Relaxed structures: Rh

In pure Rh, one Rh atom in 27 was replaced by Mg or Zn. All runs used one cell of 27 atoms, in which the atoms and the lattice relaxed.

Rh (Fm-3m), relaxed in BEEF-vdW (VASP):
{"group": "Fm-3m", "cell": {"a": 3.85}, "sites": [["Rh", "4a", 0, 0, 0]]}

Mg substituting for Rh in Rh (Fm-3m), 1 in 27, relaxed in r2SCAN (VASP):
{"group": "Fm-3m", "cell": {"a": 11.428}, "sites": [["Mg", "4a", 0, 0, 0], ["Rh", "24e", 0, 0, 0.3319], ["Rh", "32f", 0.1668, 0.1668, 0.3332], ["Rh", "48h", 0, 0.1667, 0.1667]]}

Mg substituting for Rh in Rh (Fm-3m), 1 in 27, relaxed in PBEsol (Quantum ESPRESSO):
{"group": "Fm-3m", "cell": {"a": 11.366}, "sites": [["Mg", "4a", 0, 0, 0], ["Rh", "24e", 0, 0, 0.332], ["Rh", "32f", 0.1668, 0.1668, 0.3332], ["Rh", "48h", 0, 0.167, 0.167]]}

Mg substituting for Rh in Rh (Fm-3m), 1 in 27, relaxed in BEEF-vdW (VASP):
{"group": "Fm-3m", "cell": {"a": 11.569}, "sites": [["Mg", "4a", 0, 0, 0], ["Rh", "24e", 0, 0, 0.3321], ["Rh", "32f", 0.1668, 0.1668, 0.3332], ["Rh", "48h", 0, 0.1668, 0.1668]]}

Zn substituting for Rh in Rh (Fm-3m), 1 in 27, relaxed in r2SCAN (VASP):
{"group": "Fm-3m", "cell": {"a": 11.412}, "sites": [["Rh", "24e", 0, 0, 0.3324], ["Rh", "32f", 0.1669, 0.1669, 0.3331], ["Rh", "48h", 0, 0.1665, 0.1665], ["Zn", "4a", 0, 0, 0]]}

Zn substituting for Rh in Rh (Fm-3m), 1 in 27, relaxed in PBEsol (Quantum ESPRESSO):
{"group": "Fm-3m", "cell": {"a": 11.348}, "sites": [["Rh", "24e", 0, 0, 0.3325], ["Rh", "32f", 0.1669, 0.1669, 0.3331], ["Rh", "48h", 0, 0.1667, 0.1667], ["Zn", "4a", 0, 0, 0]]}

Zn substituting for Rh in Rh (Fm-3m), 1 in 27, relaxed in BEEF-vdW (VASP):
{"group": "Fm-3m", "cell": {"a": 11.552}, "sites": [["Rh", "24e", 0, 0, 0.3325], ["Rh", "32f", 0.1669, 0.1669, 0.3331], ["Rh", "48h", 0, 0.1666, 0.1666], ["Zn", "4a", 0, 0, 0]]}
